Monoclinic CrPS3 from first principles

This crystal was built from MnPS3 (C2/m) by replacing Mn by Cr.

How was it computed?
We optimised the atoms and lattice with plane-wave rVV10 in the DFT code, keeping the symmetry.

Computing times, on virtual CPUs of a shared Intel Xeon (Granite Rapids) server
Method | k-points | One run
rVV10 | 6×6×5 | 2.7 min on 2 CPUs
r2SCAN | 6×6×5 | 3.2 min on 2 CPUs
HSE06 | 3×3×3 | 4.5 min on 2 CPUs
One run is the wall time to compute the 10-atom cell from scratch, at fixed geometry with those k-points, plus any analysis of its bands, orbitals and charges, which differs between methods.

A machine-learned potential finds that this structure, once disturbed, distorts and gains at least 53 meV per atom. rVV10: This metal's phonons change too much with the k-mesh or smearing to give. The formation energy's elemental references include orthorhombic P and the S8 molecule. The density of states is a broadened average over interpolated bands, and can be 20% or more from the value at the Fermi level itself. Bulk CrPS3 was computed with parallel spins. At its relaxed geometry under rVV10, the lower of two antiparallel starts ends within 15 meV per magnetic atom, so the true order is left open. The geometry comes from the rVV10 functional, which tends to make lattice constants too large, by up to about 3%.

Where are the atoms?
The crystal is monoclinic (C2/m). Its primitive cell in extended XYZ format, in Å:
10
Lattice="3.0321 -5.222 -0.0099 3.0321 5.222 -0.0099 -2.0218 0 6.1216" pbc="T T T"
P 0.01 0 1.134
P 4.032 0 4.967
S 1.089 -1.857 1.454
S 2.953 -1.857 4.648
S 0.136 0 4.661
S 3.907 0 1.441
S 2.953 1.857 4.648
S 1.089 1.857 1.454
Cr 3.032 1.746 -0.01
Cr 3.032 -1.746 -0.01

What does the calculation predict?
Method | Formation energy (eV/atom) | Spin moment per atom (μB) | Volume per atom (Å³) | Density of states at E_F (states/eV per atom)
rVV10 | −0.460 | 0.56 | 19.36 | 0.39

It has no band gap in rVV10, and the states at the Fermi level are mainly S p and Cr d.

What is known of its stability?
At 0 K, rVV10 finds it unstable, with imaginary vibration at the zone centre (down to 173i cm⁻¹).